Relaxed structures: Na2NiAlF7

One point defect at a time was put into Na2NiAlF7: Al vacancy; Ni vacancy; Li interstitial. The perfect cell has 44 atoms. Its lattice was held, and the atoms relaxed.

A neutral Al vacancy in Na2NiAlF7 (Imma), 44-atom cell, spin-polarized, relaxed in PBEsol:
{"group": "P2/m", "cell": {"a": 7.347, "b": 7.028, "c": 10.032, "beta": 90.0}, "sites": [["Al", "1b", 0, 0.5, 0], ["Al", "1f", 0, 0.5, 0.5], ["Al", "1g", 0.5, 0, 0.5], ["F", "2m", 0.1753, 0, 0.755], ["F", "2m", 0.1912, 0, 0.153], ["F", "2m", 0.278, 0, 0.4334], ["F", "2n", 0.214, 0.5, 0.4146], ["F", "2n", 0.2156, 0.5, 0.0885], ["F", "2n", 0.343, 0.5, 0.7246], ["F", "4o", 0.076, 0.3045, 0.6128], ["F", "4o", 0.077, 0.3141, 0.8865], ["F", "4o", 0.4313, 0.2273, 0.8715], ["F", "4o", 0.4442, 0.1942, 0.615], ["Na", "1a", 0, 0, 0], ["Na", "1c", 0, 0, 0.5], ["Na", "1e", 0.5, 0.5, 0], ["Na", "1h", 0.5, 0.5, 0.5], ["Na", "4o", 0.2791, 0.2495, 0.2403], ["Ni", "4o", 0.2563, 0.2535, 0.7491]]}

A neutral Ni vacancy in Na2NiAlF7 (Imma), 44-atom cell, spin-polarized, relaxed in PBEsol:
{"group": "P2/m", "cell": {"a": 7.028, "b": 10.032, "c": 7.347, "beta": 90.0}, "sites": [["Al", "4o", 0.2524, 0.2517, 0.7571], ["F", "2m", 0.253, 0, 0.0902], ["F", "2n", 0.2258, 0.5, 0.3951], ["F", "4o", 0.0575, 0.1344, 0.8153], ["F", "4o", 0.06, 0.3643, 0.6781], ["F", "4o", 0.231, 0.3278, 0.9814], ["F", "4o", 0.2518, 0.1645, 0.5363], ["F", "4o", 0.436, 0.3614, 0.7074], ["F", "4o", 0.4407, 0.1314, 0.8205], ["Na", "1b", 0, 0.5, 0], ["Na", "1c", 0, 0, 0.5], ["Na", "1e", 0.5, 0.5, 0], ["Na", "1g", 0.5, 0, 0.5], ["Na", "4o", 0.2699, 0.2842, 0.2816], ["Ni", "1a", 0, 0, 0], ["Ni", "1d", 0.5, 0, 0], ["Ni", "1f", 0, 0.5, 0.5]]}

A neutral Li interstitial in Na2NiAlF7 (Imma), 44-atom cell, spin-polarized, relaxed in PBEsol:
{"group": "Pmm2", "cell": {"a": 7.028, "b": 10.032, "c": 7.347}, "sites": [["Al", "2g", 0, 0.2431, 0.5062], ["Al", "2h", 0.5, 0.2448, 0.9985], ["F", "1a", 0, 0, 0.1297], ["F", "1b", 0, 0.5, 0.8895], ["F", "1c", 0.5, 0, 0.3773], ["F", "1d", 0.5, 0.5, 0.6297], ["F", "2g", 0, 0.1619, 0.726], ["F", "2g", 0, 0.3473, 0.2849], ["F", "2h", 0.5, 0.1656, 0.7743], ["F", "2h", 0.5, 0.3316, 0.2197], ["F", "4i", 0.1787, 0.3656, 0.5665], ["F", "4i", 0.1903, 0.141, 0.4363], ["F", "4i", 0.3109, 0.1345, 0.0591], ["F", "4i", 0.3116, 0.3583, 0.9392], ["Li", "1b", 0, 0.5, 0.4726], ["Na", "2e", 0.2551, 0, 0.7578], ["Na", "2f", 0.2626, 0.5, 0.1834], ["Na", "2g", 0, 0.2378, 0.0117], ["Na", "2h", 0.5, 0.2564, 0.5005], ["Ni", "2e", 0.2526, 0, 0.2518], ["Ni", "2f", 0.253, 0.5, 0.7592]]}
